Relaxed structures: Na3AsS4

In Na3AsS4, one As atom in 4 was replaced by Si, Ge or Sn. All runs used one cell of 32 atoms, in which the atoms and the lattice relaxed.

Si substituting for As in Na3AsS4 (I-43m), 1 in 4, relaxed in PBEsol (VASP):
{"group": "F-43m", "cell": {"a": 13.929}, "sites": [["As", "4b", 0, 0, 0.5], ["As", "4c", 0.25, 0.25, 0.25], ["As", "4d", 0.25, 0.25, 0.75], ["Na", "24f", 0, 0, 0.2471], ["Na", "24g", 0.0015, 0.25, 0.75], ["S", "16e", 0.0886, 0.0886, 0.9114], ["S", "16e", 0.0908, 0.0908, 0.4092], ["S", "16e", 0.1591, 0.1591, 0.1591], ["S", "16e", 0.1592, 0.1592, 0.6592], ["Si", "4a", 0, 0, 0]]}

Ge substituting for As in Na3AsS4 (I-43m), 1 in 4, relaxed in PBEsol (VASP):
{"group": "F-43m", "cell": {"a": 13.952}, "sites": [["As", "4b", 0, 0, 0.5], ["As", "4c", 0.25, 0.25, 0.25], ["As", "4d", 0.25, 0.25, 0.75], ["Ge", "4a", 0, 0, 0], ["Na", "24f", 0, 0, 0.247], ["Na", "24g", 0.0017, 0.25, 0.75], ["S", "16e", 0.0906, 0.0906, 0.4094], ["S", "16e", 0.0921, 0.0921, 0.9079], ["S", "16e", 0.1593, 0.1593, 0.1593], ["S", "16e", 0.1593, 0.1593, 0.6593]]}

Sn substituting for As in Na3AsS4 (I-43m), 1 in 4, relaxed in PBEsol (VASP):
{"group": "F-43m", "cell": {"a": 14.02}, "sites": [["As", "4b", 0, 0, 0.5], ["As", "4c", 0.25, 0.25, 0.25], ["As", "4d", 0.25, 0.25, 0.75], ["Na", "24f", 0, 0, 0.2481], ["Na", "24g", 0.0023, 0.25, 0.75], ["S", "16e", 0.0902, 0.0902, 0.4098], ["S", "16e", 0.0986, 0.0986, 0.9014], ["S", "16e", 0.1596, 0.1596, 0.6596], ["S", "16e", 0.1597, 0.1597, 0.1597], ["Sn", "4a", 0, 0, 0]]}
